Relaxed structures: Cu2Co2N

Superlattices of Cu2Co2N and Mg2Co2N were built with (001) interfaces. Each has n planes of Cu and then n of Mg, and n was varied. Each stands free: its atoms and lattice relaxed, so the two kinds of layer share one in-plane lattice. The two pure crystals are given unstrained, in the same structure.

Cu2Co2N (P4/mmm), spin-polarized, relaxed in PBE (VASP):
{"group": "P4/mmm", "cell": {"a": 3.865, "c": 3.679}, "sites": [["Co", "1a", 0, 0, 0], ["Co", "1c", 0.5, 0.5, 0], ["Cu", "2e", 0, 0.5, 0.5], ["N", "1d", 0.5, 0.5, 0.5]]}
